Relaxed structures: W5Ag

Films of W5Ag were cut with (010) or (100) faces. Each has the bulk's composition, and bare surfaces. Indices refer to the conventional cell of the ordered crystal (Cmmm). On the cubic axes of the simpler crystal in which Ag and W aren't told apart, (010) is of the type {100} and (100) is of the type {110}. The in-plane lattice was held at the bulk's, and all atoms relaxed.

W5Ag (Cmmm), relaxed in PBEsol:
{"group": "Cmmm", "cell": {"a": 4.535, "b": 9.287, "c": 4.539}, "sites": [["Ag", "2a", 0, 0, 0], ["W", "2c", 0, 0.5, 0.5], ["W", "4i", 0, 0.3261, 0], ["W", "4j", 0, 0.171, 0.5]]}

W5Ag (Cmmm), relaxed in r2SCAN+SOC:
{"group": "Cmmm", "cell": {"a": 4.552, "b": 9.346, "c": 4.566}, "sites": [["Ag", "2a", 0, 0, 0], ["W", "2c", 0, 0.5, 0.5], ["W", "4i", 0, 0.3261, 0], ["W", "4j", 0, 0.171, 0.5]]}

The (010) surface of W5Ag (Cmmm), 13.9 Å film, relaxed in r2SCAN:
18
Lattice="4.571 0 0 0 4.5524 0 0 0 25.5164" pbc="T T F"
W 0 0 6.7
W 2.286 2.276 6.699
W 2.286 0 8.048
Ag 0 2.276 8.109
W 0 0 9.737
W 2.286 2.276 9.699
W 2.286 0 11.14
W 0 2.276 11.145
Ag 0 0 12.758
W 2.286 2.276 12.758
W 2.286 0 14.377
W 0 2.276 14.371
W 0 0 15.78
W 2.286 2.276 15.817
Ag 0 2.276 17.408
W 2.286 0 17.468
W 0 0 18.816
W 2.286 2.276 18.818

The (010) surface of W5Ag (Cmmm), 13.9 Å film, relaxed in PBEsol:
18
Lattice="4.5387 0 0 0 4.5348 0 0 0 25.5164" pbc="T T F"
W 0 0 6.72
W 2.269 2.267 6.724
W 2.269 0 8.073
Ag 0 2.267 8.127
W 0 0 9.741
W 2.269 2.267 9.709
W 2.269 0 11.151
W 0 2.267 11.156
Ag 0 0 12.758
W 2.269 2.267 12.758
W 2.269 0 14.366
W 0 2.267 14.36
W 0 0 15.776
W 2.269 2.267 15.808
W 2.269 0 17.444
Ag 0 2.267 17.389
W 0 0 18.796
W 2.269 2.267 18.793

The (010) surface of W5Ag (Cmmm), 13.9 Å film, relaxed in r2SCAN+SOC:
18
Lattice="4.5663 0 0 0 4.5517 0 0 0 25.5164" pbc="T T F"
W 0 0 6.678
W 2.283 2.276 6.674
W 2.283 0 8.042
Ag 0 2.276 8.102
W 0 0 9.725
W 2.283 2.276 9.69
W 2.283 0 11.14
W 0 2.276 11.145
Ag 0 0 12.758
W 2.283 2.276 12.758
W 2.283 0 14.376
W 0 2.276 14.371
W 0 0 15.792
W 2.283 2.276 15.826
Ag 0 2.276 17.415
W 2.283 0 17.474
W 0 0 18.838
W 2.283 2.276 18.842

The (100) surface of W5Ag (Cmmm), 9.1 Å film, relaxed in r2SCAN:
24
Lattice="9.3296 0 0 0 4.571 0 0 0 19.8022" pbc="T T F"
Ag 4.665 0 6.071
W 1.635 0 6.535
W 7.695 0 6.535
W 0 2.286 6.699
W 3.101 2.286 6.651
W 6.229 2.286 6.651
W 1.592 2.286 8.707
W 4.665 2.286 8.733
W 7.737 2.286 8.707
Ag 0 0 8.804
W 3.046 0 8.758
W 6.283 0 8.758
W 1.619 0 11.044
Ag 4.665 0 10.998
W 7.711 0 11.044
W 0 2.286 11.069
W 3.073 2.286 11.095
W 6.257 2.286 11.095
W 4.665 2.286 13.103
W 1.564 2.286 13.151
W 7.766 2.286 13.151
W 3.03 0 13.267
W 6.3 0 13.267
Ag 0 0 13.731

The (100) surface of W5Ag (Cmmm), 9.1 Å film, relaxed in PBEsol:
24
Lattice="9.2869 0 0 0 4.5387 0 0 0 19.8022" pbc="T T F"
Ag 4.643 0 6.062
W 1.634 0 6.549
W 7.653 0 6.549
W 0 2.269 6.717
W 3.1 2.269 6.663
W 6.187 2.269 6.663
W 1.59 2.269 8.732
W 7.696 2.269 8.732
Ag 0 0 8.798
W 3.049 0 8.756
W 6.238 0 8.756
W 4.643 2.269 8.76
W 1.595 0 11.047
Ag 4.643 0 11.004
W 7.692 0 11.047
W 0 2.269 11.042
W 3.053 2.269 11.07
W 6.234 2.269 11.07
W 1.544 2.269 13.14
W 4.643 2.269 13.085
W 7.743 2.269 13.14
W 3.009 0 13.253
W 6.277 0 13.253
Ag 0 0 13.741

The (100) surface of W5Ag (Cmmm), 9.1 Å film, relaxed in r2SCAN+SOC:
24
Lattice="9.3456 0 0 0 4.5663 0 0 0 19.8022" pbc="T T F"
Ag 4.673 0 6.098
W 1.626 0 6.535
W 7.719 0 6.535
W 3.098 2.283 6.649
W 6.247 2.283 6.649
W 0 2.283 6.692
W 1.594 2.283 8.719
W 4.673 2.283 8.742
W 7.751 2.283 8.719
Ag 0 0 8.801
W 3.055 0 8.756
W 6.291 0 8.756
W 1.618 0 11.046
Ag 4.673 0 11.001
W 7.728 0 11.046
W 0 2.283 11.06
W 3.078 2.283 11.083
W 6.267 2.283 11.083
W 4.673 2.283 13.111
W 1.575 2.283 13.153
W 7.771 2.283 13.153
W 3.046 0 13.268
W 6.299 0 13.268
Ag 0 0 13.705
